Relaxed structures: NiCuAl2

Films of NiCuAl2 with (110) faces were cut to different thicknesses. Each has the bulk's composition, and bare surfaces. The in-plane lattice was held at the bulk's, and all atoms relaxed.

The (110) surface of NiCuAl2 (P4/mmm), 4.1 Å film, relaxed in PBEsol (Quantum ESPRESSO):
8
Lattice="5.8687 0 0 0 4.0843 0 0 0 15.0527" pbc="T T F"
Cu 2.934 0 6.499
Al 1.409 2.042 6.452
Al 4.46 2.042 6.452
Ni 0 0 6.615
Ni 0 2.042 8.438
Al 1.409 0 8.601
Al 4.46 0 8.601
Cu 2.934 2.042 8.554

The (110) surface of NiCuAl2 (P4/mmm), 6.2 Å film, relaxed in PBEsol (Quantum ESPRESSO):
12
Lattice="5.8687 0 0 0 4.0843 0 0 0 17.1055" pbc="T T F"
Al 1.391 2.042 6.436
Al 4.478 2.042 6.436
Cu 2.934 0 6.506
Ni 0 0 6.643
Al 1.425 0 8.553
Al 4.444 0 8.553
Ni 0 2.042 8.553
Cu 2.934 2.042 8.553
Ni 0 0 10.462
Cu 2.934 0 10.599
Al 1.391 2.042 10.67
Al 4.478 2.042 10.67

The (110) surface of NiCuAl2 (P4/mmm), 8.2 Å film, relaxed in PBEsol (Quantum ESPRESSO):
16
Lattice="5.8687 0 0 0 4.0843 0 0 0 19.1582" pbc="T T F"
Al 1.404 2.042 6.42
Al 4.465 2.042 6.42
Cu 2.934 0 6.512
Ni 0 0 6.625
Al 1.414 0 8.545
Al 4.455 0 8.545
Ni 0 2.042 8.57
Cu 2.934 2.042 8.551
Ni 0 0 10.588
Cu 2.934 0 10.607
Al 1.414 2.042 10.613
Al 4.455 2.042 10.613
Ni 0 2.042 12.533
Cu 2.934 2.042 12.646
Al 1.404 0 12.739
Al 4.465 0 12.739
